Ag3CuSn2 (Amm2)

Ag3CuSn2 was modelled from Ag3CuIn2 (Amm2; itself made from Ag by substitution) by replacing In by Sn.

PBEsol: plane-wave DFT (VASP), gave the structure
SevenNet-l3i5: machine-learned potential, relaxed for itself

Computing times, on virtual CPUs of a shared Intel Xeon server
Method | k-points | One run
PBEsol (VASP) | 12×8×12 | 3.1 min on 2 CPUs
r2SCAN (VASP) | 12×8×12 | 4.5 min on 8 CPUs
OFR2 (VASP) | 12×8×12 | 2.5 min on 8 CPUs
SevenNet-l3i5 | n/a | under 1 s on 1 CPU
One run is the wall time to compute the 6-atom cell from scratch, at fixed geometry with those k-points, plus any analysis of its bands, orbitals and charges, which differs between methods.

The density of states is a broadened average over interpolated bands, and can be 20% or more from the value at the Fermi level itself.

Property | Method and value
Formation energy (eV/atom) | PBEsol gives 0.032, SevenNet-l3i5 gives 0.041
Volume per atom (Å³) | PBEsol gives 18.18, SevenNet-l3i5 gives 19.36
Density of states at E_F (states/eV per atom) | PBEsol gives 0.29

It has no band gap in PBEsol.

At 0 K, SevenNet-l3i5 finds almost no stiffness against one strain. In PBEsol it is unstable against its elements.

{"space_group": "Amm2 (No. 38)", "abc_angstrom": [4.553, 3.211, 14.924], "angles": [90, 90, 90], "sites": [["Cu", "2a", 0, 0, 0.2255], ["Ag", "2a", 0, 0, 0.8833], ["Ag", "2b", 0.5, 0, 0.4451], ["Ag", "2b", 0.5, 0, 0.1118], ["Sn", "2b", 0.5, 0, 0.7734], ["Sn", "2a", 0, 0, 0.561]]}